Relaxed structures: Sr3P4

In Sr3P4, every Sr atom was replaced by Ca or Ba. Each began in the structure of Sr3P4, and the atoms and the lattice relaxed within its symmetry.

Sr3P4 (Fdd2), relaxed in PBE (SIESTA):
{"group": "Fdd2", "cell": {"a": 14.423, "b": 17.52, "c": 5.888}, "sites": [["P", "16b", 0.0812, 0.0006, 0.7536], ["P", "16b", 0.0905, 0.3274, 0.7584], ["Sr", "8a", 0, 0, 0.2562], ["Sr", "16b", 0.0014, 0.3318, 0.2466]]}

Ca3P4 (Fdd2), relaxed in PBEsol (VASP):
{"group": "Fdd2", "cell": {"a": 13.52, "b": 16.297, "c": 5.485}, "sites": [["Ca", "8a", 0, 0, 0.2621], ["Ca", "16b", 0.0002, 0.1676, 0.7436], ["P", "16b", 0.0846, 0.4989, 0.2614], ["P", "16b", 0.0862, 0.3293, 0.7506]]}

Ca3P4 (Fdd2), relaxed in PBE (SIESTA):
{"group": "Fdd2", "cell": {"a": 13.771, "b": 16.548, "c": 5.578}, "sites": [["Ca", "8a", 0, 0, 0.2638], ["Ca", "16b", 0.0007, 0.1678, 0.741], ["P", "16b", 0.0843, 0.4985, 0.2631], ["P", "16b", 0.0865, 0.3288, 0.7507]]}

Ba3P4 (Fdd2), relaxed in r2SCAN (VASP):
{"group": "Fdd2", "cell": {"a": 14.925, "b": 18.311, "c": 6.212}, "sites": [["Ba", "8a", 0, 0, 0.7519], ["Ba", "16b", 0.0049, 0.1689, 0.2466], ["P", "16b", 0.0774, 0.4968, 0.7592], ["P", "16b", 0.0976, 0.1741, 0.7317]]}

Ba3P4 (Fdd2), relaxed in PBEsol (VASP):
{"group": "Fdd2", "cell": {"a": 14.691, "b": 17.941, "c": 6.132}, "sites": [["Ba", "8a", 0, 0, 0.2488], ["Ba", "16b", 0.0057, 0.3307, 0.2547], ["P", "16b", 0.0782, 0.003, 0.7405], ["P", "16b", 0.0966, 0.3283, 0.767]]}

Ba3P4 (Fdd2), relaxed in PBE (SIESTA):
{"group": "Fdd2", "cell": {"a": 15.022, "b": 18.404, "c": 6.233}, "sites": [["Ba", "8a", 0, 0, 0.2511], ["Ba", "16b", 0.0041, 0.3313, 0.2513], ["P", "16b", 0.0784, 0.0025, 0.7433], ["P", "16b", 0.0957, 0.3267, 0.7665]]}

Ba3P4 (Fdd2), held on the lattice of Sr3P4, relaxed in r2SCAN (VASP):
{"group": "Fdd2", "cell": {"a": 14.334, "b": 17.431, "c": 5.86}, "sites": [["Ba", "8a", 0, 0, 0.2402], ["Ba", "16b", 0.007, 0.3289, 0.2632], ["P", "16b", 0.0784, 0.0032, 0.7393], ["P", "16b", 0.0973, 0.3316, 0.764]]}

Ba3P4 (Fdd2), held on the lattice of Sr3P4, relaxed in PBEsol (VASP):
{"group": "Fdd2", "cell": {"a": 14.141, "b": 17.205, "c": 5.79}, "sites": [["Ba", "8a", 0, 0, 0.7593], ["Ba", "16b", 0.0073, 0.1714, 0.2366], ["P", "16b", 0.0792, 0.4974, 0.7606], ["P", "16b", 0.0967, 0.1663, 0.7365]]}

Ba3P4 (Fdd2), held on the lattice of Sr3P4, relaxed in PBE (SIESTA):
{"group": "Fdd2", "cell": {"a": 14.423, "b": 17.519, "c": 5.888}, "sites": [["Ba", "8a", 0, 0, 0.2431], ["Ba", "16b", 0.006, 0.3294, 0.261], ["P", "16b", 0.0795, 0.0026, 0.7421], ["P", "16b", 0.0954, 0.332, 0.7619]]}
